Tetragonal Fe4IrPd3 from first principles

Fe4IrPd3 was derived from Fe4CoNi3 (P4/mmm; itself made from NiFe by substitution) by replacing Ni by Pd, then replacing Co by Ir.

How was it computed?
Our DFT code relaxed the cell in r2SCAN, with our DFT code's soft PAW datasets, plane waves to 500 eV, Gaussian smearing of 0.1 eV. That geometry also served for the hybrid HSE06 (our DFT code). A copy was also relaxed with PBEsol (our DFT code).

Computing times, on virtual CPUs of a shared Intel Xeon server
Method | k-points | One run
r2SCAN (our DFT code) | 15×15×3 | 2.6 min on 1 CPU
r2SCAN (VASP) | 15×15×3 | not given
PBEsol (our DFT code) | 15×15×3 | 2.7 min on 1 CPU
HSE06 (our DFT code) | 12×12×3 | 67 s on 16 CPUs
HISS (our DFT code) | 12×12×3 | 95 s on 16 CPUs
PBEsol+DMFT (w2dynamics) | 12×12×2 | not given
One run is the wall time to compute the 8-atom cell from scratch, at fixed geometry with those k-points, plus any analysis of its bands, orbitals and charges, which differs between methods. DMFT's k-points and times are for primitive cells, which can have fewer atoms, and one run covers its bands and all the iterations of its loop.

r2SCAN tends to overstate a metal's moments. HSE06 tends to make a metal's bands too wide and its moments too large, so a GGA is often nearer to measurement. The density of states is a broadened average over interpolated bands, and can be 20% or more from the value at the Fermi level itself. Bulk Fe4IrPd3 was computed with parallel spins. At its relaxed geometry under PBEsol, the lower of two antiparallel starts ends within 15 meV per magnetic atom, so the true order is left open.

Where are the atoms?
The crystal is tetragonal (P4/mmm). Its primitive cell in fractional coordinates:
a, b, c = 2.742, 2.742, 14.592 Å; α, β, γ = 90°, 90°, 90°
Fe 0 0 0.6207
Fe 0 0 0.8738
Fe 0 0 0.1262
Fe 0 0 0.3793
Ir 0.5 0.5 0.5
Pd 0.5 0.5 0.7471
Pd 0.5 0.5 0
Pd 0.5 0.5 0.2529

What does the calculation predict?
Property | Method and value
Formation energy (eV/atom) | r2SCAN gives −0.104, PBEsol gives −0.016
Spin moment per atom (μB) | r2SCAN gives 1.81, HSE06 gives 1.92, PBEsol gives 1.51
Volume per atom (Å³) | r2SCAN gives 13.71, PBEsol gives 13.05
Density of states at E_F (states/eV per atom) | r2SCAN gives 0.77, HSE06 gives 0.38, PBEsol gives 0.84

It has no band gap in r2SCAN, and the states at the Fermi level are mainly Fe d. It has none in HSE06 or HISS either. Dynamical mean-field theory (PBEsol+DMFT in w2dynamics; U = 6.6 eV and J = 0.82 eV on Fe d; U = 5.1 eV and J = 0.7 eV on Pd d) describes the paramagnet at 600 K. Such results depend on U and J. The paramagnet is a metal whose carriers scatter strongly off the large moments of Fe, so no mass enhancement is given. It has unscreened d moments of up to 2.8 μB.

What is known of its stability?
At 0 K, the machine-learned potential PET-OMat-S finds no imaginary vibration at the zone centre.